Crystal record: HoEu2Co8Al (P63/mmc)

The starting structure is that of Ho3Ni8Al (P63/mmc), with the Ho on one of its sites replaced by Eu, and Ni replaced by Co.

VASP relaxed the atoms and the lattice in PBE+U, with PBE PAW potentials (Al, Co, Eu, Ho_3), a 520 eV cutoff, Gaussian smearing of 0.1 eV, U = 6 eV on Eu f and 6×6×2 k-points along the computed cell's own vectors. The spins are collinear and spin–orbit coupling is left out, so no moment has an orbital part. An atom's moment is the part within a sphere round it, so the atoms' moments needn't add up to the cell's. In a test, such moments on V to Ni lay typically 0.2 to 0.4 μB from measured ordered moments.

Computing times, on virtual CPUs of a shared server
Method | k-points | Work | Runs | Total CPU time
PBE+U (VASP) | 6×6×2 | 1 cell of 24 atoms, relaxed | 3 | 29 h
A total includes any relaxation, mostly from another method's geometry, and further runs for band edges, spin states, other properties or references, whose cells and meshes can differ.

The 4f electrons of Ho are frozen in the core, as in Ho³⁺, so no computed moment includes theirs. By Hund's rules the free ion has 10 μB, from spin and orbit together, and a crystal's field can lower that. The PBE+U formation energy is against the pure elements, each relaxed by the same method, and has no fitted corrections. In a test on known compounds, such values lay typically 0.05 eV per atom from measured enthalpies, and over 0.18 in one case of ten. It doesn't show whether the crystal is stable against other compounds.

The crystal is hexagonal (P63/mmc). Its 24-atom cell in fractional coordinates:
a, b, c = 5.09, 5.09, 16.518 Å; α, β, γ = 90°, 90°, 120°
Al 0 0 0
Al 0 0 0.5
Co 0.8339 0.6679 0.8662
Co 0.3321 0.1661 0.8662
Co 0.8339 0.1661 0.8662
Co 0.1661 0.3321 0.1338
Co 0.6679 0.8339 0.1338
Co 0.1661 0.8339 0.1338
Co 0.1661 0.3321 0.3662
Co 0.6679 0.8339 0.3662
Co 0.1661 0.8339 0.3662
Co 0.8339 0.6679 0.6338
Co 0.3321 0.1661 0.6338
Co 0.8339 0.1661 0.6338
Co 0.6667 0.3333 0.75
Co 0.3333 0.6667 0.25
Co 0 0 0.75
Co 0 0 0.25
Eu 0.6667 0.3333 0.4571
Eu 0.3333 0.6667 0.5429
Eu 0.3333 0.6667 0.9571
Eu 0.6667 0.3333 0.0429
Ho 0.6667 0.3333 0.25
Ho 0.3333 0.6667 0.75

Spin moments in μB, without the 4f electrons of Ho, in the same order of atoms:
PBE+U: 0.05 0.05 −1.30 −1.30 −1.30 −1.30 −1.30 −1.30 −1.30 −1.30 −1.30 −1.30 −1.30 −1.30 −1.40 −1.40 −1.58 −1.58 6.80 6.80 6.80 6.80 0.36 0.36

Property | Method and value
Net spin moment of the 24-atom cell, without the 4f electrons of Ho | PBE+U gives 9.68 μB
Formation energy | PBE+U gives −0.008 eV/atom
Volume | PBE+U gives 15.44 Å³ per atom

In PBE+U the state given has antiparallel spins that don't cancel, and no gap or one of under 0.1 eV. Its spins started with sizes of 2.5 μB on Co and 7 μB on Eu. The crystal was relaxed from a start with the spin of Eu opposed to those of the 3d metals. No other order was tried, so the true one is left open. The relaxation kept the symmetry of the atoms and their starting spins. Any distortions of under 0.02 Å were then averaged out.